Relaxed structures: Pb5S2SeTe2

In Pb5S2SeTe2, every Pb atom was replaced by Ge or Sn. Each began in the structure of Pb5S2SeTe2, and the atoms and the lattice relaxed within its symmetry.

Pb5S2SeTe2 (C2/m), relaxed in r2SCAN (VASP):
{"group": "C2/m", "cell": {"a": 14.627, "b": 4.409, "c": 10.796, "beta": 119.46}, "sites": [["Pb", "2b", 0, 0.5, 0], ["Pb", "4i", 0.1069, 0, 0.4067], ["Pb", "4i", 0.2072, 0.5, 0.7796], ["S", "4i", 0.19, 0.5, 0.2996], ["Se", "2d", 0, 0.5, 0.5], ["Te", "4i", 0.1046, 0, 0.8921]]}

Pb5S2SeTe2 (C2/m), relaxed in PBEsol (GPAW):
{"group": "C2/m", "cell": {"a": 14.42, "b": 4.344, "c": 10.627, "beta": 119.46}, "sites": [["Pb", "2b", 0, 0.5, 0], ["Pb", "4i", 0.1073, 0, 0.4082], ["Pb", "4i", 0.2085, 0.5, 0.7797], ["S", "4i", 0.1888, 0.5, 0.2989], ["Se", "2d", 0, 0.5, 0.5], ["Te", "4i", 0.1054, 0, 0.8917]]}

Ge5S2SeTe2 (C2/m), unstable to distortion according to a learned potential, relaxed in PBEsol (GPAW):
{"group": "C2/m", "cell": {"a": 13.16, "b": 3.969, "c": 9.67, "beta": 119.28}, "sites": [["Ge", "2b", 0, 0.5, 0], ["Ge", "4i", 0.1074, 0, 0.4049], ["Ge", "4i", 0.207, 0.5, 0.7785], ["S", "4i", 0.1875, 0.5, 0.2967], ["Se", "2d", 0, 0.5, 0.5], ["Te", "4i", 0.1053, 0, 0.8919]]}

Sn5S2SeTe2 (C2/m), relaxed in PBEsol (GPAW):
{"group": "C2/m", "cell": {"a": 14.062, "b": 4.241, "c": 10.305, "beta": 119.23}, "sites": [["S", "4i", 0.1859, 0.5, 0.296], ["Se", "2d", 0, 0.5, 0.5], ["Sn", "2b", 0, 0.5, 0], ["Sn", "4i", 0.1071, 0, 0.4068], ["Sn", "4i", 0.2084, 0.5, 0.7778], ["Te", "4i", 0.1061, 0, 0.8911]]}

Sn5S2SeTe2 (C2/m), held on the lattice of Pb5S2SeTe2, relaxed in r2SCAN (VASP):
{"group": "C2/m", "cell": {"a": 14.629, "b": 4.409, "c": 10.795, "beta": 119.46}, "sites": [["S", "4i", 0.1813, 0.5, 0.2875], ["Se", "2d", 0, 0.5, 0.5], ["Sn", "2b", 0, 0.5, 0], ["Sn", "4i", 0.1028, 0, 0.3898], ["Sn", "4i", 0.201, 0.5, 0.7712], ["Te", "4i", 0.1059, 0, 0.8918]]}

Sn5S2SeTe2 (C2/m), held on the lattice of Pb5S2SeTe2, relaxed in PBEsol (GPAW):
{"group": "C2/m", "cell": {"a": 14.42, "b": 4.344, "c": 10.626, "beta": 119.46}, "sites": [["S", "4i", 0.1865, 0.5, 0.2946], ["Se", "2d", 0, 0.5, 0.5], ["Sn", "2b", 0, 0.5, 0], ["Sn", "4i", 0.1056, 0, 0.401], ["Sn", "4i", 0.2057, 0.5, 0.7765], ["Te", "4i", 0.1057, 0, 0.8922]]}
